Computed properties of Mg2HfSiO6 (Cc)

This crystal was modelled from Mg2GeSiO6 (Cc; itself made from MgGeO3 by substitution) by replacing Ge by Hf.

Method
We optimised the atoms and lattice with plane-wave PBEsol in VASP, keeping the symmetry. We then ran the hybrid HSE06@PBE (GPAW) on the result. For comparison we relaxed it with the machine-learned potential MACE-MPA-0.

Computing times, on virtual CPUs of a shared server
Method | k-points | One run
PBEsol (VASP) | 4×4×5 | not given
r2SCAN (VASP) | 4×4×5 | not given
HSE06@PBE (GPAW) | 2×2×3 | 4.8 min on 4 CPUs
MACE-MPA-0 | n/a | under 1 s on 1 CPU
One run is the wall time to compute the 20-atom cell from scratch, at fixed geometry with those k-points, plus any analysis of its bands, orbitals and charges, which differs between methods.

An atom moved by 1.3 Å as the cell relaxed, so its bonds may not be those that it was built with. The cell's proportions changed by 26% as it relaxed.

Structure
data_Mg2HfSiO6
_symmetry_space_group_name_H-M 'Cc'
_symmetry_Int_Tables_number 9
_cell_length_a 10.547
_cell_length_b 8.831
_cell_length_c 5.221
_cell_angle_alpha 90
_cell_angle_beta 113.71
_cell_angle_gamma 90
loop_
_atom_site_label
_atom_site_fract_x
_atom_site_fract_y
_atom_site_fract_z
O1 0.3741 0.0754 0.3555
O2 0.151 0.5449 0.4142
O3 0.3835 0.745 0.3814
O4 0.1351 0.2514 0.2666
O5 0.1148 0.0759 0.7311
O6 0.375 0.4087 0.3828
Mg1 0.4863 0.5829 0.3005
Mg2 0.4925 0.2398 0.2905
Si1 0.2065 0.4128 0.2533
Hf1 0.2813 0.1029 0.624

Properties
Band gap (eV): PBEsol gives 4.55, HSE06@PBE gives 6.42
Formation energy (eV/atom): PBEsol gives −3.030, MACE-MPA-0 gives −3.064
Volume per atom (Å³): PBEsol gives 11.13, MACE-MPA-0 gives 11.64
Bulk modulus (GPa): MACE-MPA-0 gives 100

In PBEsol the gap is indirect; the valence edge is mainly O p.

Stability
At 0 K, MACE-MPA-0 finds no imaginary vibration in a supercell of 40 atoms.